Relaxed structures: BaPd2As2

In BaPd2As2, every As atom was replaced by P or Bi. Each began in the structure of BaPd2As2, and the atoms and the lattice relaxed within its symmetry.

BaPd2As2 (P4/mmm), relaxed in PBEsol (VASP):
{"group": "P4/mmm", "cell": {"a": 4.331, "c": 5.601}, "sites": [["As", "2h", 0.5, 0.5, 0.2578], ["Ba", "1a", 0, 0, 0], ["Pd", "2e", 0, 0.5, 0.5]]}

BaPd2P2 (P4/mmm), relaxed in PBEsol (VASP):
{"group": "P4/mmm", "cell": {"a": 4.223, "c": 5.588}, "sites": [["Ba", "1a", 0, 0, 0], ["P", "2h", 0.5, 0.5, 0.2838], ["Pd", "2e", 0, 0.5, 0.5]]}

BaPd2P2 (P4/mmm), held on the lattice of BaPd2As2, relaxed in PBEsol (VASP):
{"group": "P4/mmm", "cell": {"a": 4.331, "c": 5.601}, "sites": [["Ba", "1a", 0, 0, 0], ["P", "2h", 0.5, 0.5, 0.2907], ["Pd", "2e", 0, 0.5, 0.5]]}
